Relaxed structures: LaMgBiSb

In LaMgBiSb, every La atom was replaced by Sc, Y or Ce. Each began in the structure of LaMgBiSb, and the atoms and the lattice relaxed within its symmetry.

ScMgBiSb (P4/nmm), held on the lattice of LaMgBiSb, relaxed in PBE:
{"group": "P4/nmm", "origin": 2, "cell": {"a": 4.567, "c": 11.23}, "sites": [["Bi", "2b", 0.25, 0.75, 0.5], ["Mg", "2a", 0.25, 0.75, 0], ["Sb", "2c", 0.25, 0.25, 0.8227], ["Sc", "2c", 0.25, 0.25, 0.2942]]}
